Relaxed structures: InAlTe3

Films of InAlTe3 with (010) faces were cut to different thicknesses. Each has the bulk's composition, and bare surfaces. Indices refer to the conventional cell of the ordered crystal (P21/c). The in-plane lattice was held at the bulk's, and all atoms relaxed.

InAlTe3 (P21/c), relaxed in r2SCAN+rVV10:
{"group": "P2_1/c", "cell": {"a": 7.443, "b": 8.138, "c": 13.382, "beta": 123.27}, "sites": [["Al", "4e", 0.2848, 0.0318, 0.3591], ["In", "4e", 0.0742, 0.7455, 0.9972], ["Te", "4e", 0.0976, 0.5448, 0.1772], ["Te", "4e", 0.2726, 0.0472, 0.1611], ["Te", "4e", 0.4463, 0.7485, 0.9814]]}

The (010) surface of InAlTe3 (P21/c), 4.1 Å film, relaxed in r2SCAN:
10
Lattice="7.5171 -0.0174 0 -0.1441 11.2982 0 0 0 16.5095" pbc="T T F"
Te 3.06 3.421 6.693
Te 7.013 6.071 6.712
Al 0.61 3.864 7.226
In 4.388 5.704 7.39
Te 6.62 1.961 8.013
Te 2.79 7.619 8.496
In 0.701 0.063 9.12
Al 4.296 9.504 9.284
Te 3.327 0.431 9.798
Te 6.746 9.061 9.816

The (010) surface of InAlTe3 (P21/c), 4.1 Å film, relaxed in PBEsol:
10
Lattice="7.3909 0.0003 0 -0.1154 11.1027 0 0 0 16.5095" pbc="T T F"
Te 3.062 3.28 6.789
Te 6.948 6.043 6.759
Al 0.614 3.792 7.284
In 4.325 5.618 7.383
Te 6.428 1.974 8.102
Te 2.674 7.525 8.408
In 0.687 0.066 9.127
Al 4.252 9.344 9.226
Te 6.7 8.832 9.72
Te 3.31 0.491 9.751

The (010) surface of InAlTe3 (P21/c), 8.1 Å film, relaxed in r2SCAN:
20
Lattice="7.5171 -0.0174 0 -0.1441 11.2982 0 0 0 20.563" pbc="T T F"
Te 6.554 1.764 6.648
Te 2.783 3.831 6.578
Al 0.303 3.959 7.054
Te 6.674 6.145 7.43
Te 3.315 0.255 8.281
In 4.217 5.316 8.411
In 0.459 0.487 8.589
Te 6.702 9.304 9.512
Te 2.742 7.463 9.703
Al 4.11 9.702 9.946
Al 3.263 1.579 10.617
Te 4.631 3.818 10.86
Te 0.671 1.976 11.051
In 6.914 10.794 11.974
In 3.156 5.965 12.152
Te 4.058 11.026 12.282
Te 0.699 5.136 13.133
Al 7.07 7.322 13.509
Te 0.819 9.517 13.915
Te 4.59 7.45 13.985

The (010) surface of InAlTe3 (P21/c), 8.1 Å film, relaxed in PBEsol:
20
Lattice="7.3909 0.0003 0 -0.1154 11.1027 0 0 0 20.563" pbc="T T F"
Te 6.334 1.747 6.738
Te 2.754 3.648 6.696
Al 0.274 3.887 7.134
Te 6.565 6.132 7.412
Te 3.283 0.261 8.271
In 4.161 5.246 8.446
In 0.446 0.452 8.623
Te 6.633 9.071 9.545
Te 2.604 7.322 9.689
Al 4.047 9.511 9.965
Al 3.229 1.592 10.598
Te 4.672 3.781 10.874
Te 0.643 2.032 11.018
In 6.829 10.651 11.94
In 3.115 5.857 12.117
Te 3.992 10.842 12.292
Te 0.71 4.971 13.151
Al 7.001 7.217 13.429
Te 0.941 9.356 13.825
Te 4.521 7.455 13.867

The (010) surface of InAlTe3 (P21/c), 16.2 Å film, relaxed in r2SCAN:
40
Lattice="7.5171 -0.0174 0 -0.1441 11.2982 0 0 0 28.6702" pbc="T T F"
Te 6.664 1.634 6.5
Te 2.878 3.743 6.475
Al 0.397 3.833 6.971
Te 6.811 6.018 7.476
Te 3.392 0.111 8.16
In 4.275 5.267 8.307
In 0.519 0.326 8.458
Te 6.803 9.24 9.586
Te 2.869 7.318 9.734
Al 4.185 9.572 9.854
Al 3.274 1.441 10.474
Te 4.602 3.689 10.734
Te 0.701 1.894 10.879
In 6.88 10.864 12.062
Te 4.005 10.92 12.182
Te 0.221 5.433 12.299
In 3.11 5.619 12.285
Te 4.318 7.577 13.944
Te 0.738 9.444 13.986
Al 6.911 7.209 14.062
Al 0.462 4.072 14.609
Te 6.635 1.837 14.685
Te 3.055 3.704 14.726
In 4.263 5.662 16.385
Te 7.152 5.848 16.371
Te 3.368 0.361 16.488
In 0.493 0.416 16.608
Te 6.672 9.386 17.791
Te 2.771 7.591 17.936
Al 4.099 9.84 18.196
Al 3.188 1.709 18.816
Te 4.504 3.963 18.936
Te 0.57 2.041 19.084
In 6.854 10.955 20.212
In 3.098 6.014 20.363
Te 3.981 11.17 20.51
Te 0.562 5.263 21.194
Al 6.977 7.448 21.7
Te 4.495 7.537 22.195
Te 0.709 9.647 22.17

The (010) surface of InAlTe3 (P21/c), 16.2 Å film, relaxed in PBEsol:
40
Lattice="7.3909 0.0003 0 -0.1154 11.1027 0 0 0 28.6702" pbc="T T F"
Te 6.601 1.599 6.627
Te 3.001 3.555 6.684
Al 0.525 3.716 7.212
Te 6.912 5.96 7.772
Te 3.471 0.134 8.235
In 4.372 5.145 8.47
In 0.608 0.271 8.569
Te 2.856 7.174 9.772
Te 6.847 9.081 9.835
Al 4.223 9.396 9.953
Al 3.277 1.449 10.549
Te 0.722 2.013 10.862
Te 4.696 3.624 10.904
In 6.778 10.908 12.238
Te 0.221 5.401 12.28
In 3.104 5.558 12.314
Te 3.915 10.705 12.282
Te 4.244 7.521 14.006
Te 0.845 9.316 14.034
Al 6.824 7.124 14.128
Al 0.451 3.979 14.542
Te 6.431 1.787 14.636
Te 3.032 3.582 14.664
In 0.497 0.195 16.432
Te 3.36 0.398 16.389
In 4.172 5.545 16.357
Te 7.055 5.702 16.39
Te 2.579 7.479 17.766
Te 6.554 9.09 17.808
Al 3.999 9.654 18.122
Al 3.052 1.707 18.717
Te 0.429 2.022 18.836
Te 4.419 3.929 18.898
In 6.667 10.832 20.102
In 2.903 5.958 20.201
Te 3.804 10.969 20.435
Te 0.363 5.143 20.898
Al 6.751 7.387 21.458
Te 4.274 7.548 21.986
Te 0.675 9.504 22.043

The (010) surface of InAlTe3 (P21/c), 16.2 Å film, relaxed in r2SCAN+rVV10:
40
Lattice="7.4438 0.0056 0 -0.1082 11.1867 0 0 0 28.6702" pbc="T T F"
Te 6.644 1.642 6.583
Te 2.962 3.686 6.576
Al 0.488 3.787 7.103
Te 6.887 6.011 7.662
Te 3.427 0.119 8.221
In 4.343 5.228 8.395
In 0.557 0.288 8.536
Te 2.886 7.269 9.771
Te 6.843 9.197 9.815
Al 4.227 9.5 9.949
Al 3.269 1.473 10.516
Te 4.654 3.671 10.819
Te 0.717 2.001 10.851
In 6.815 11.012 12.244
Te 0.231 5.453 12.291
In 3.122 5.612 12.293
Te 3.946 10.847 12.26
Te 4.283 7.557 14.001
Te 0.804 9.371 14.016
Al 6.861 7.174 14.124
Al 0.475 4.019 14.546
Te 6.531 1.821 14.654
Te 3.053 3.636 14.669
In 0.52 0.181 16.426
Te 3.389 0.345 16.41
In 4.214 5.58 16.377
Te 7.105 5.74 16.38
Te 6.619 9.192 17.819
Te 2.681 7.522 17.851
Al 4.067 9.72 18.154
Al 3.109 1.692 18.721
Te 0.492 1.995 18.855
Te 4.45 3.923 18.9
In 6.779 10.905 20.134
In 2.993 5.964 20.275
Te 3.908 11.073 20.449
Te 0.448 5.181 21.008
Al 6.848 7.405 21.568
Te 4.374 7.507 22.094
Te 0.691 9.55 22.087
